Relaxed structures: YNiSi3

Films of YNiSi3 with (100) faces were cut to different thicknesses. Each has the bulk's composition, and bare surfaces. Indices refer to the conventional cell of the ordered crystal (Cmmm). The in-plane lattice was held at the bulk's, and all atoms relaxed.

YNiSi3 (Cmmm), relaxed in PBEsol (Quantum ESPRESSO):
{"group": "Cmmm", "cell": {"a": 3.893, "b": 20.882, "c": 3.919}, "sites": [["Ni", "4i", 0, 0.1103, 0], ["Si", "4i", 0, 0.2175, 0], ["Si", "4i", 0, 0.4439, 0], ["Si", "4j", 0, 0.0562, 0.5], ["Y", "4j", 0, 0.3313, 0.5]]}

The (100) surface of YNiSi3 (Cmmm), 3.9 Å film, relaxed in PBEsol (Quantum ESPRESSO):
20
Lattice="20.8837 0 0 0 3.9191 0 0 0 14.9476" pbc="T T F"
Si 5.726 0 6.417
Ni 7.997 0 6.389
Ni 12.887 0 6.389
Si 15.158 0 6.417
Si 9.271 1.96 6.571
Si 11.613 1.96 6.571
Si 1.186 0 6.711
Si 19.697 0 6.711
Y 3.537 1.96 6.693
Y 17.346 1.96 6.693
Si 9.256 0 8.237
Si 11.628 0 8.237
Y 6.905 1.96 8.255
Y 13.979 1.96 8.255
Si 1.171 1.96 8.377
Si 19.713 1.96 8.377
Si 4.716 0 8.531
Si 16.168 0 8.531
Ni 2.445 0 8.559
Ni 18.439 0 8.559

The (100) surface of YNiSi3 (Cmmm), 5.8 Å film, relaxed in PBEsol (Quantum ESPRESSO):
30
Lattice="20.8837 0 0 0 3.9191 0 0 0 16.8952" pbc="T T F"
Si 5.728 0 6.406
Si 15.156 0 6.406
Si 1.178 0 6.513
Si 19.706 0 6.513
Y 3.481 1.96 6.459
Y 17.403 1.96 6.459
Ni 8.025 0 6.627
Ni 12.858 0 6.627
Si 9.224 1.96 6.662
Si 11.66 1.96 6.662
Ni 2.341 0 8.448
Si 4.56 0 8.448
Si 9.28 0 8.448
Si 11.603 0 8.448
Si 16.324 0 8.448
Ni 18.543 0 8.448
Si 1.164 1.96 8.448
Y 6.798 1.96 8.448
Y 14.085 1.96 8.448
Si 19.72 1.96 8.448
Si 9.224 1.96 10.233
Si 11.66 1.96 10.233
Ni 8.025 0 10.268
Ni 12.858 0 10.268
Si 1.178 0 10.383
Si 19.706 0 10.383
Y 3.481 1.96 10.436
Y 17.403 1.96 10.436
Si 5.728 0 10.49
Si 15.156 0 10.49

The (100) surface of YNiSi3 (Cmmm), 7.8 Å film, relaxed in PBEsol (Quantum ESPRESSO):
40
Lattice="20.8837 0 0 0 3.9191 0 0 0 18.8427" pbc="T T F"
Si 5.711 0 6.381
Si 15.173 0 6.381
Ni 8.02 0 6.54
Ni 12.864 0 6.54
Y 3.47 1.96 6.516
Y 17.413 1.96 6.516
Si 1.192 0 6.606
Si 19.691 0 6.606
Si 9.259 1.96 6.596
Si 11.625 1.96 6.596
Si 4.559 0 8.428
Si 9.282 0 8.352
Si 11.602 0 8.352
Si 16.325 0 8.428
Si 1.173 1.96 8.389
Y 6.866 1.96 8.351
Y 14.017 1.96 8.351
Si 19.711 1.96 8.389
Ni 2.332 0 8.603
Ni 18.552 0 8.603
Ni 8.11 0 10.24
Ni 12.773 0 10.24
Si 5.883 0 10.415
Si 15.001 0 10.415
Si 1.16 0 10.491
Si 19.724 0 10.491
Y 3.575 1.96 10.492
Si 9.269 1.96 10.454
Si 11.615 1.96 10.454
Y 17.308 1.96 10.492
Si 9.25 0 12.237
Si 11.634 0 12.237
Si 1.183 1.96 12.246
Si 19.7 1.96 12.246
Ni 2.422 0 12.303
Ni 18.462 0 12.303
Y 6.972 1.96 12.327
Y 13.912 1.96 12.327
Si 4.731 0 12.462
Si 16.153 0 12.462
